Crystal record: EuAg4Cd8 (I4/mmm)

The starting structure is that of EuAg4In8 (I4/mmm), with In replaced by Cd.

Method
VASP relaxed the atoms and the lattice in PBE+U, with PBE PAW potentials (Ag, Cd, Eu), a 520 eV cutoff, Gaussian smearing of 0.1 eV, U = 6 eV on Eu f and 5×5×5 k-points along the computed cell's own vectors. The spins are collinear and spin–orbit coupling is left out, so no moment has an orbital part. An atom's moment is the part within a sphere round it, so the atoms' moments needn't add up to the cell's. In a test, a search of spin orders like the one below ended with antiparallel spins for three in four known antiferromagnets, and with parallel ones for seven in eight ferromagnets.

Computing times, on virtual CPUs of a shared Intel Xeon server
Method | k-points | Work | Runs | Total CPU time
PBE+U (VASP) | 5×5×5 | 1 cell of 13 atoms, relaxed | 7 | 42 h
A total includes any relaxation, mostly from another method's geometry, and further runs for band edges, spin states, other properties or references, whose cells and meshes can differ.

The PBE+U formation energy is against the pure elements, each relaxed by the same method, and has no fitted corrections. In a test on known compounds, such values lay typically 0.05 eV per atom from measured enthalpies, and over 0.18 in one case of ten. It doesn't show whether the crystal is stable against other compounds.

Structure
The crystal is tetragonal, I4/mmm (No. 139), with a = 10.059 Å, c = 5.700 Å. These and the sites are of the conventional cell, and the computed one has 13 atoms.

Element | Site | Position | Spin moment in PBE+U (μB)
Ag | 8f | 1/4, 1/4, 1/4 | 0.00
Cd | 8i | 0, 0.3460, 0 | 0.00
Cd | 8j | 0, 0.2149, 1/2 | 0.00
Eu | 2a | 0, 0, 0 | 6.76

Results
Net spin moment of the 13-atom cell: PBE+U gives 7.27 μB
Formation energy: PBE+U gives −0.156 eV/atom
Volume: PBE+U gives 22.19 Å³ per atom

In PBE+U the state given has parallel spins, and no gap or one of under 0.1 eV. Its spins started with sizes of 7 μB on Eu. The crystal was first relaxed from a start with parallel spins, and two other patterns of signs were then tried at that geometry. The first state is the one given. The nearest other had antiparallel spins that cancel, and lay 1 meV per atom of Eu above it. So small a difference leaves the true order open. The relaxation kept the symmetry of the atoms and their starting spins. Any distortions of under 0.02 Å were then averaged out.